Relaxed structures: ScTaN2

In ScTaN2, every N atom was replaced by C or P. Each began in the structure of ScTaN2, and the atoms and the lattice relaxed within its symmetry.

ScTaC2 (P63/mmc), relaxed in PBEsol (Quantum ESPRESSO):
{"group": "P6_3/mmc", "cell": {"a": 3.199, "c": 10.312}, "sites": [["C", "4f", "1/3", "2/3", 0.6313], ["Sc", "2a", 0, 0, 0], ["Ta", "2c", "1/3", "2/3", 0.25]]}

ScTaC2 (P63/mmc), held on the lattice of ScTaN2, relaxed in PBEsol (Quantum ESPRESSO):
{"group": "P6_3/mmc", "cell": {"a": 3.044, "c": 10.505}, "sites": [["C", "4f", "1/3", "2/3", 0.6293], ["Sc", "2a", 0, 0, 0], ["Ta", "2c", "1/3", "2/3", 0.25]]}
